Relaxed structures: Mg4ZnO5

In Mg4ZnO5, one O atom in 25 (site 1 of 3) was replaced by N, F or Cl. All runs used one cell of 50 atoms, in which the atoms and the lattice relaxed.

N substituting for O (site 1 of 3) in Mg4ZnO5 (Immm), 1 in 25, spin-polarized, relaxed in PBEsol:
50
Lattice="5.9677 -4.2345 0 2.984 8.4691 0 4.4759 2.1173 7.4828" pbc="T T T"
Zn 5.967 -4.228 0
O 5.968 -2.117 0.005
Zn 5.969 -0.006 0
Zn 3.018 4.235 0.009
Zn 5.934 4.234 0.009
N 4.476 4.235 1.422
Mg 4.472 -2.114 1.495
O 4.482 -0.003 1.534
O 7.477 -0.004 1.529
Mg 1.496 2.114 1.495
Mg 4.478 2.105 1.488
Mg 7.46 2.117 1.493
O 7.443 4.238 1.529
Mg 4.474 6.364 1.488
O 4.469 8.472 1.534
O 5.968 -2.117 2.977
Mg 5.971 -0.001 3.01
O 2.978 2.108 3.004
O 5.973 2.106 2.997
O 8.946 2.129 2.997
Mg 2.998 4.236 3.018
Mg 5.953 4.233 3.018
Mg 8.949 4.236 3.01
O 5.973 6.361 3.004
Mg 5.968 8.469 3.009
Mg 7.455 -2.118 4.476
O 7.464 0.003 4.493
Mg 4.472 2.113 4.482
Mg 7.46 2.117 4.48
O 4.476 4.235 4.514
O 7.455 4.231 4.493
O 10.447 4.228 4.497
Mg 4.479 6.356 4.482
Mg 7.464 6.352 4.476
O 7.456 8.476 4.497
O 8.952 6.352 5.897
Mg 8.949 0.004 5.996
O 5.959 2.116 5.952
O 8.961 2.119 5.952
Mg 5.971 4.231 5.996
Mg 8.953 4.238 5.989
Mg 11.936 4.235 5.996
O 5.999 6.347 5.982
O 11.904 6.357 5.982
Mg 8.95 8.466 5.989
O 7.469 0.035 7.474
Zn 7.46 2.117 7.479
O 7.45 4.199 7.474
O 10.454 4.204 7.474
O 7.449 8.5 7.474

F substituting for O (site 1 of 3) in Mg4ZnO5 (Immm), 1 in 25, relaxed in PBEsol:
50
Lattice="6.018 -4.2344 0 3.0084 8.468 0 4.5132 2.1168 7.5383" pbc="T T T"
Zn 0.019 0.005 0
Zn 5.999 -0.005 0
O 3.023 2.144 0.014
O 6.007 2.135 0.011
O 3.019 6.332 0.011
O 6.004 6.324 0.014
Mg 4.512 2.043 1.501
Mg 1.508 2.128 1.501
Mg 7.522 2.117 1.503
Mg 7.518 6.339 1.501
Mg 4.514 6.425 1.501
O 4.511 -0.017 1.559
O 7.543 0.004 1.561
O 7.502 4.23 1.561
O 4.516 8.485 1.559
F 4.513 4.234 1.756
O 6.018 -2.117 3.005
Mg 6.013 -0.005 3.028
O 3.02 2.132 2.998
O 6.009 2.127 3.004
O 9.035 2.107 3.004
Mg 9.031 4.238 3.028
O 6.006 6.336 2.998
Mg 6.017 8.468 3.03
Mg 8.967 0.001 3.094
Mg 6.078 4.233 3.094
Mg 7.517 -2.124 4.493
O 7.513 0.001 4.54
Mg 4.519 2.116 4.504
Mg 7.522 2.117 4.523
O 4.513 4.234 4.527
O 7.531 4.233 4.54
O 10.532 4.236 4.523
Mg 4.507 6.351 4.504
Mg 7.528 6.358 4.493
O 7.52 8.466 4.523
O 9.046 -2.118 5.949
O 5.999 6.351 5.949
Mg 9.036 0.009 6.038
O 6.019 2.116 5.984
O 9.025 2.117 5.984
Mg 6.008 4.224 6.038
Mg 9.028 4.241 6.038
O 9.026 6.351 5.974
Mg 6.017 8.468 6.014
Mg 9.025 8.46 6.038
Zn 10.632 6.349 7.423
Zn 7.42 6.352 7.423
O 10.531 -0.001 7.536
Zn 7.522 2.117 7.525

Cl substituting for O (site 1 of 3) in Mg4ZnO5 (Immm), 1 in 25, relaxed in PBEsol:
50
Lattice="6.0589 -4.276 0 3.0302 8.5531 0 4.5446 2.1385 7.5891" pbc="T T T"
O 3.031 -2.131 0.003
O 3.028 2.131 0.003
Mg 4.542 1.906 1.508
Mg 7.574 2.139 1.52
Mg 1.522 2.156 1.521
Cl 4.545 4.277 1.483
Mg 7.567 6.397 1.521
Mg 4.548 6.647 1.508
O 4.538 -0.067 1.596
O 7.573 0 1.599
O 1.522 0.067 1.596
O 7.575 4.277 1.599
O 3.037 2.139 3.031
O 6.06 2.132 3.037
O 9.089 2.146 3.037
O 6.052 6.414 3.031
O 9.089 6.415 3.045
Mg 6.05 -0.021 3.066
Mg 9.098 4.298 3.066
Mg 6.06 8.553 3.082
Mg 8.955 -0.002 3.195
Mg 6.194 4.28 3.195
Mg 4.556 2.138 4.524
Mg 4.533 6.415 4.524
Mg 7.594 6.436 4.531
Mg 10.585 6.395 4.531
O 7.546 -0.001 4.599
Mg 7.574 2.139 4.566
O 4.545 4.277 4.552
O 7.602 4.279 4.599
O 10.604 4.28 4.562
O 7.574 8.55 4.562
O 9.115 -2.13 5.953
O 6.058 2.141 6.016
O 9.09 2.136 6.016
O 6.034 6.407 5.953
O 9.089 6.415 6.027
Mg 6.06 8.553 6.05
Mg 9.103 0.026 6.092
Mg 6.045 4.252 6.092
Mg 9.097 4.29 6.093
Mg 9.082 8.541 6.093
Zn 7.369 6.415 7.421
Zn 10.81 6.415 7.421
Zn 7.574 2.139 7.541
O 10.604 0.001 7.588
Zn 10.578 2.12 7.586
Zn 4.57 2.157 7.586
O 10.612 4.262 7.588
O 7.567 8.568 7.588
